Relaxed structures: ZrNb2Mo2

Films of ZrNb2Mo2 with (001) faces were cut to different thicknesses. Each has the bulk's composition, and bare surfaces. Indices refer to the conventional cell of the ordered crystal (Cmcm). The in-plane lattice was held at the bulk's, and all atoms relaxed.

ZrNb2Mo2 (Cmcm), relaxed in PBEsol:
{"group": "Cmcm", "cell": {"a": 3.242, "b": 22.804, "c": 4.659}, "sites": [["Mo", "4c", 0, 0.3514, 0.75], ["Mo", "4c", 0, 0.454, 0.25], ["Nb", "4c", 0, 0.0487, 0.25], ["Nb", "4c", 0, 0.244, 0.25], ["Zr", "4c", 0, 0.147, 0.75]]}

ZrNb2Mo2 (Cmcm), relaxed in r2SCAN+rVV10:
{"group": "Cmcm", "cell": {"a": 3.266, "b": 22.844, "c": 4.715}, "sites": [["Mo", "4c", 0, 0.3512, 0.75], ["Mo", "4c", 0, 0.4543, 0.25], ["Nb", "4c", 0, 0.0485, 0.25], ["Nb", "4c", 0, 0.243, 0.25], ["Zr", "4c", 0, 0.1468, 0.75]]}

The (001) surface of ZrNb2Mo2 (Cmcm), 4.7 Å film, relaxed in r2SCAN:
10
Lattice="11.5555 -0.0112 0 -0.461 3.2426 0 0 0 15.3293" pbc="T T F"
Zr 3.434 0.488 6.247
Mo 0.9 1.782 6.614
Nb 5.673 2.461 6.563
Mo 7.86 1.118 6.728
Nb 9.811 3.049 6.786
Nb 1.284 0.182 8.543
Mo 3.234 2.114 8.602
Mo 10.195 1.449 8.716
Nb 5.422 0.771 8.767
Zr 7.661 2.743 9.082

The (001) surface of ZrNb2Mo2 (Cmcm), 4.7 Å film, relaxed in PBEsol:
10
Lattice="11.5169 0 0 -0.4563 3.2098 0 0 0 15.3293" pbc="T T F"
Zr 3.418 0.486 6.285
Mo 0.879 1.762 6.63
Nb 5.636 2.439 6.581
Mo 7.848 1.116 6.754
Nb 9.801 3.031 6.768
Nb 1.26 0.179 8.561
Mo 3.212 2.094 8.575
Nb 5.424 0.771 8.748
Mo 10.182 1.448 8.699
Zr 7.643 2.724 9.044

The (001) surface of ZrNb2Mo2 (Cmcm), 4.7 Å film, relaxed in r2SCAN+rVV10:
10
Lattice="11.5374 -0.0093 0 -0.4597 3.2337 0 0 0 15.3293" pbc="T T F"
Zr 3.424 0.487 6.25
Mo 0.892 1.776 6.612
Nb 5.662 2.455 6.565
Mo 7.853 1.117 6.728
Nb 9.802 3.043 6.779
Nb 1.276 0.181 8.55
Mo 3.224 2.108 8.601
Mo 10.185 1.448 8.717
Nb 5.415 0.77 8.764
Zr 7.654 2.738 9.079

The (001) surface of ZrNb2Mo2 (Cmcm), 7.0 Å film, relaxed in r2SCAN:
15
Lattice="11.5555 -0.0112 0 -0.461 3.2426 0 0 0 17.6585" pbc="T T F"
Zr 3.278 0.466 6.474
Mo 7.901 1.123 6.511
Mo 0.761 1.762 6.539
Nb 5.675 2.461 6.501
Nb 10.023 3.079 6.564
Nb 1.109 0.158 8.829
Nb 5.578 0.793 8.829
Mo 10.272 1.46 8.829
Mo 3.135 2.1 8.829
Zr 7.764 2.758 8.829
Mo 7.901 1.123 11.148
Mo 0.761 1.762 11.119
Nb 10.023 3.079 11.095
Zr 3.278 0.466 11.184
Nb 5.675 2.461 11.157

The (001) surface of ZrNb2Mo2 (Cmcm), 7.0 Å film, relaxed in PBEsol:
15
Lattice="11.5169 0 0 -0.4563 3.2098 0 0 0 17.6585" pbc="T T F"
Zr 3.281 0.466 6.494
Mo 7.879 1.12 6.545
Nb 5.634 2.438 6.53
Mo 0.776 1.748 6.587
Nb 9.984 3.057 6.588
Nb 1.109 0.158 8.829
Nb 5.569 0.792 8.829
Mo 10.226 1.454 8.829
Mo 3.136 2.083 8.829
Zr 7.733 2.737 8.829
Mo 7.879 1.12 11.114
Mo 0.776 1.748 11.071
Nb 5.634 2.438 11.128
Nb 9.984 3.057 11.071
Zr 3.281 0.466 11.165

The (001) surface of ZrNb2Mo2 (Cmcm), 7.0 Å film, relaxed in r2SCAN+rVV10:
15
Lattice="11.5374 -0.0093 0 -0.4597 3.2337 0 0 0 17.6585" pbc="T T F"
Zr 3.276 0.466 6.474
Mo 7.892 1.122 6.515
Mo 0.763 1.758 6.546
Nb 5.661 2.454 6.505
Nb 10.004 3.072 6.566
Nb 1.108 0.158 8.829
Nb 5.57 0.792 8.829
Mo 10.254 1.458 8.829
Mo 3.131 2.095 8.829
Zr 7.751 2.752 8.829
Mo 7.892 1.122 11.143
Mo 0.763 1.758 11.113
Nb 10.004 3.072 11.093
Zr 3.276 0.466 11.185
Nb 5.661 2.454 11.154

The (001) surface of ZrNb2Mo2 (Cmcm), 9.3 Å film, relaxed in r2SCAN:
20
Lattice="11.5555 -0.0112 0 -0.461 3.2426 0 0 0 19.9878" pbc="T T F"
Zr 3.253 0.462 6.425
Nb 5.729 2.469 6.503
Mo 7.931 1.128 6.584
Mo 0.705 1.754 6.556
Nb 9.96 3.07 6.622
Mo 3.136 2.1 8.666
Nb 1.09 0.155 8.797
Nb 5.567 0.791 8.755
Mo 10.244 1.456 8.861
Zr 7.734 2.754 8.934
Zr 3.36 0.478 11.054
Mo 0.85 1.775 11.127
Nb 5.528 2.44 11.233
Nb 10.004 3.076 11.191
Mo 7.958 1.131 11.322
Nb 1.134 0.161 13.366
Mo 10.39 1.477 13.432
Mo 3.164 2.104 13.404
Nb 5.365 0.763 13.485
Zr 7.841 2.769 13.562

The (001) surface of ZrNb2Mo2 (Cmcm), 9.3 Å film, relaxed in PBEsol:
20
Lattice="11.5169 0 0 -0.4563 3.2098 0 0 0 19.9878" pbc="T T F"
Zr 3.27 0.465 6.463
Nb 5.681 2.445 6.549
Mo 7.912 1.125 6.632
Mo 0.723 1.74 6.627
Nb 9.921 3.048 6.66
Mo 3.137 2.083 8.682
Nb 1.094 0.155 8.81
Nb 5.572 0.792 8.774
Mo 10.202 1.45 8.873
Zr 7.704 2.733 8.942
Zr 3.356 0.477 11.046
Mo 0.859 1.759 11.115
Nb 5.488 2.418 11.214
Nb 9.967 3.054 11.178
Mo 7.923 1.126 11.305
Nb 1.14 0.162 13.328
Nb 5.379 0.765 13.439
Mo 10.338 1.47 13.36
Mo 3.149 2.085 13.355
Zr 7.791 2.745 13.525

The (001) surface of ZrNb2Mo2 (Cmcm), 9.3 Å film, relaxed in r2SCAN+rVV10:
20
Lattice="11.5374 -0.0093 0 -0.4597 3.2337 0 0 0 19.9878" pbc="T T F"
Zr 3.253 0.462 6.429
Nb 5.714 2.462 6.509
Mo 7.922 1.126 6.59
Mo 0.708 1.75 6.563
Nb 9.945 3.063 6.626
Mo 3.132 2.095 8.674
Nb 1.09 0.155 8.801
Nb 5.56 0.791 8.761
Mo 10.228 1.454 8.864
Zr 7.722 2.747 8.935
Zr 3.355 0.477 11.053
Mo 0.85 1.77 11.124
Nb 5.517 2.434 11.226
Nb 9.987 3.069 11.187
Mo 7.946 1.13 11.314
Nb 1.133 0.161 13.362
Mo 10.369 1.474 13.425
Mo 3.156 2.098 13.398
Nb 5.364 0.763 13.479
Zr 7.825 2.762 13.559
